CaLaCrO4 (Cmcm)

The starting structure is that of SrLaVO4 (Cmcm), with V replaced by Cr, and Sr replaced by Ca.

Method
VASP relaxed the atoms and the lattice in PBE+U, with PBE PAW potentials (O, Ca_pv, Cr_pv, La), a 520 eV cutoff, Gaussian smearing of 0.05 eV, U = 3.7 eV on Cr d and 5×5×4 k-points along the computed cell's own vectors. r2SCAN was run once at that geometry, with no U, from the same starting spins. Its potential for Cr has the 3p shell in the core. The spins are collinear and spin–orbit coupling is left out, so no moment has an orbital part. An atom's moment is the part within a sphere round it, so the atoms' moments needn't add up to the cell's. In a test, such moments on V to Ni lay typically 0.2 to 0.4 μB from measured ordered moments. In a test, a search of spin orders like the one below ended with antiparallel spins for three in four known antiferromagnets, and with parallel ones for seven in eight ferromagnets.

Computing times, on virtual CPUs of a shared Intel Xeon server
Method | k-points | Work | Runs | Total CPU time
PBE+U (VASP) | 5×5×4 | 1 cell of 14 atoms, relaxed | 7 | 4 h
r2SCAN (VASP) | 5×5×4 | 1 cell of 14 atoms, fixed geometry | 1 | 29 min
A total includes any relaxation, mostly from another method's geometry, and further runs for band edges, spin states, other properties or references, whose cells and meshes can differ.

A machine-learned potential finds that the relaxed structure, once disturbed, distorts and gains about 17 meV per atom or more. The PBE+U formation energy is against the pure elements, each relaxed by the same method but with no U on Cr. It includes the fitted corrections of Wang et al. (2021) that the Materials Project uses: −0.687 eV for each O and −1.999 eV for each Cr. In a test on known compounds, such values lay typically 0.05 eV per atom from measured enthalpies, and over 0.18 in one case of ten. It doesn't show whether the crystal is stable against other compounds.

Results
Net spin moment of the 14-atom cell: PBE+U gives 0.00 μB, r2SCAN gives 0.00 μB
Formation energy: PBE+U gives −3.183 eV/atom
Volume: PBE+U gives 13.12 Å³ per atom

In PBE+U the state given has antiparallel spins that cancel, and a gap at the computed k-points. Its spins started with sizes of 4 μB on Cr. The crystal was first relaxed from a start with parallel spins, and two other patterns of signs were then tried at that geometry. The lower lay 81 meV per atom of Cr below the first state, so it was relaxed in its turn and is the one given. The first had parallel spins, with a net moment of 6.00 μB for this cell. An order that wasn't tried may lie lower. The relaxation kept the symmetry of the atoms and their starting spins. Any distortions of under 0.02 Å were then averaged out.

Structure
The crystal is orthorhombic (Cmcm). Its 14-atom cell in fractional coordinates:
a, b, c = 6.675, 6.675, 5.506 Å; α, β, γ = 90°, 90°, 131.5°
O 0.5796 0.4204 0.25
O 0.4204 0.5796 0.75
O 0.0803 0.9197 0.75
O 0.9197 0.0803 0.25
O 0 0.5 0
O 0.5 0 0.5
O 0 0.5 0.5
O 0.5 0 0
Ca 0.8943 0.1057 0.75
Ca 0.1057 0.8943 0.25
Cr 0.2483 0.7517 0.75
Cr 0.7517 0.2483 0.25
La 0.3895 0.6105 0.25
La 0.6105 0.3895 0.75

Spin moments in μB, in the same order of atoms:
PBE+U: 0.02 −0.02 −0.02 0.02 0.00 0.00 0.00 0.00 0.00 0.00 2.84 −2.84 0.00 0.00
r2SCAN: 0.01 −0.01 −0.01 0.01 0.00 0.00 0.00 0.00 0.00 0.00 2.74 −2.74 0.00 0.00